Relaxed structures: BN

Biaxial strain was applied to BN in the (0001) plane. Positive strain is tensile. The atoms and the rest of the lattice relaxed, so that the only stress is the imposed one.

BN (P63mc), -0.75% biaxial strain in the (0001) plane, relaxed in PBEsol (Quantum ESPRESSO):
{"group": "P6_3mc", "cell": {"a": 2.523, "c": 4.208}, "sites": [["B", "2b", "1/3", "2/3", 0.4996], ["N", "2b", "1/3", "2/3", 0.1254]]}

BN (P63mc), +0.75% biaxial strain in the (0001) plane, relaxed in PBEsol (Quantum ESPRESSO):
{"group": "P6_3mc", "cell": {"a": 2.561, "c": 4.201}, "sites": [["B", "2b", "1/3", "2/3", 0.4998], ["N", "2b", "1/3", "2/3", 0.1252]]}

BN (P63mc), +1.5% biaxial strain in the (0001) plane, other dimensions held, relaxed in PBEsol (Quantum ESPRESSO):
{"group": "P6_3mc", "cell": {"a": 2.58, "c": 4.204}, "sites": [["B", "2b", "1/3", "2/3", 0.4999], ["N", "2b", "1/3", "2/3", 0.1251]]}
